Relaxed structures: Hf3N2O3

In Hf3N2O3, one N atom in 8 (site 1 of 4) was replaced by P or Se. All runs used one cell of 32 atoms, in which the atoms and the lattice relaxed.

Hf3N2O3 (Cm), relaxed in r2SCAN (VASP):
{"group": "Cm", "cell": {"a": 10.417, "b": 4.026, "c": 10.494, "beta": 90.36}, "sites": [["Hf", "2a", 0.0002, 0, 0.0003], ["Hf", "2a", 0.0024, 0, 0.3784], ["Hf", "2a", 0.0528, 0, 0.6814], ["Hf", "2a", 0.1685, 0.5, 0.1894], ["Hf", "2a", 0.2137, 0.5, 0.5007], ["Hf", "2a", 0.2164, 0.5, 0.8721], ["N", "2a", 0.0564, 0.5, 0.3557], ["N", "2a", 0.0618, 0.5, 0.0105], ["N", "2a", 0.1225, 0.5, 0.6935], ["N", "2a", 0.1596, 0, 0.5117], ["O", "2a", 0.1079, 0, 0.1848], ["O", "2a", 0.1691, 0, 0.8666], ["O", "2a", 0.3147, 0.5, 0.3214], ["O", "2a", 0.3189, 0.5, 0.0565], ["O", "2a", 0.4045, 0.5, 0.5534], ["O", "2a", 0.4084, 0.5, 0.8252]]}

Hf3N2O3 (Cm), relaxed in PBEsol (GPAW):
{"group": "Cm", "cell": {"a": 10.45, "b": 4.041, "c": 10.499, "beta": 90.34}, "sites": [["Hf", "2a", 0.0005, 0, 0], ["Hf", "2a", 0.0028, 0, 0.3789], ["Hf", "2a", 0.0541, 0, 0.6816], ["Hf", "2a", 0.1674, 0.5, 0.1895], ["Hf", "2a", 0.2136, 0.5, 0.5004], ["Hf", "2a", 0.2164, 0.5, 0.8725], ["N", "2a", 0.0564, 0.5, 0.3565], ["N", "2a", 0.0616, 0.5, 0.0103], ["N", "2a", 0.1232, 0.5, 0.693], ["N", "2a", 0.1602, 0, 0.5114], ["O", "2a", 0.1065, 0, 0.1851], ["O", "2a", 0.1687, 0, 0.8667], ["O", "2a", 0.3147, 0.5, 0.3209], ["O", "2a", 0.3185, 0.5, 0.0566], ["O", "2a", 0.4047, 0.5, 0.5539], ["O", "2a", 0.4085, 0.5, 0.8244]]}

P substituting for N (site 1 of 4) in Hf3N2O3 (Cm), 1 in 8, relaxed in r2SCAN (VASP):
32
Lattice="-5.1787 2.0829 0.0182 5.1691 6.2225 -0.0154 0.1091 -4.1563 -10.4633" pbc="T T T"
Hf 3.062 0.01 -9.154
Hf -2.053 -2.096 -9.097
O -1.657 0.005 -9.084
O 3.556 2.064 -9.12
O 1.101 4.137 -8.655
O 1.046 0.015 -8.622
N -1.069 -2.118 -7.258
N -1.176 2.116 -7.283
Hf -0.53 0.059 -7.168
Hf -0.361 4.072 -7.174
O 1.099 3.758 -5.785
O 0.873 0.3 -5.741
N -1.418 4.137 -5.378
P -2.327 0.027 -5.344
Hf 3.069 3.907 -5.272
Hf -2.307 2.374 -5.163
Hf -0.078 0.057 -3.899
Hf 0.108 4.085 -3.926
N -0.631 2.109 -3.714
N -0.464 6.221 -3.726
O -3.316 2.379 -3.299
O 2.015 3.822 -3.347
Hf 3.518 4.117 -2.007
O -1.124 0.012 -1.931
Hf -1.729 2.118 -1.944
O -1.053 4.152 -1.921
O -3.278 2.038 -0.577
O 1.899 4.197 -0.616
N -0.58 2.085 -0.116
N -0.59 6.23 -0.112
Hf -5.171 2.081 -0.007
Hf 0.015 4.166 -0.004

P substituting for N (site 1 of 4) in Hf3N2O3 (Cm), 1 in 8, relaxed in PBEsol (GPAW):
32
Lattice="-5.19 2.0895 0.0133 5.1803 6.2423 -0.0106 0.0995 -4.1694 -10.4594" pbc="T T T"
Hf -2.068 -2.101 -9.106
O -1.679 0.006 -9.083
Hf 3.054 0.008 -9.147
O 3.552 2.071 -9.108
O 1.031 0.012 -8.607
O 1.093 4.155 -8.648
N -1.086 -2.121 -7.252
N -1.207 2.121 -7.261
Hf -0.565 0.052 -7.157
Hf -0.387 4.093 -7.178
O 0.878 0.288 -5.751
O 1.098 3.789 -5.792
N -1.425 4.153 -5.373
P -2.348 0.024 -5.313
Hf 3.078 3.924 -5.263
Hf -2.305 2.378 -5.171
Hf -0.082 0.052 -3.909
Hf 0.108 4.105 -3.928
N -0.625 2.115 -3.73
N -0.459 6.24 -3.734
O -3.321 2.385 -3.299
O 2.023 3.821 -3.339
Hf -1.721 2.124 -1.955
Hf 3.536 4.132 -2.003
O -1.124 0.012 -1.933
O -1.046 4.165 -1.928
O -3.279 2.037 -0.58
O 1.908 4.217 -0.614
N -0.576 2.092 -0.116
N -0.589 6.249 -0.106
Hf 0.003 -0.001 -0.025
Hf 0.009 4.179 0.001
